Crystal record: Pb3Ge2S5 (R-3m)

Pb3Ge2S5 was derived from Pb3Ge2Te5 (R-3m; itself made from PbTe by substitution) by replacing Te by S.

Structure relaxed by PBEsol in the program VASP. Relaxed separately: the machine-learned potential PET-OMat-S.

Computing times, on virtual CPUs of a shared server
Method | k-points | One run
PBEsol (VASP) | 7×7×7 | 3.2 min on 4 CPUs
PET-OMat-S | n/a | under 1 s on 1 CPU
One run is the wall time to compute the 10-atom cell from scratch, at fixed geometry with those k-points, plus any analysis of its bands, orbitals and charges, which differs between methods.

A machine-learned potential finds that this structure, once disturbed, distorts and gains at least 16 meV per atom. The formation energy's elemental references include the S8 molecule.

The crystal is trigonal (R-3m). Its primitive cell in extended XYZ format, in Å:
10
Lattice="0 1.9987 -3.4619 0 -3.9975 0 -16.5324 0 2.3079" pbc="T T T"
Ge -3.24 0 -2.308
Ge -13.292 -1.999 1.154
S -11.855 -1.999 -1.154
S -8.266 -1.999 1.154
S -4.677 0 0
S -1.802 -1.999 -1.154
S -14.731 0 0
Pb -10.054 0 0
Pb -6.478 -1.999 -1.154
Pb 0 0 0

Ge has 6 S at 2.72 Å; Pb has 6 S at 2.92 to 2.93 Å.

Property | PBEsol | PET-OMat-S
Formation energy (eV/atom) | −0.413 | −0.387
Volume per atom (Å³) | 22.88 | 24.13

It has no band gap in PBEsol.

At 0 K, PET-OMat-S finds it unstable, with imaginary vibration at the zone centre (down to 89i cm⁻¹).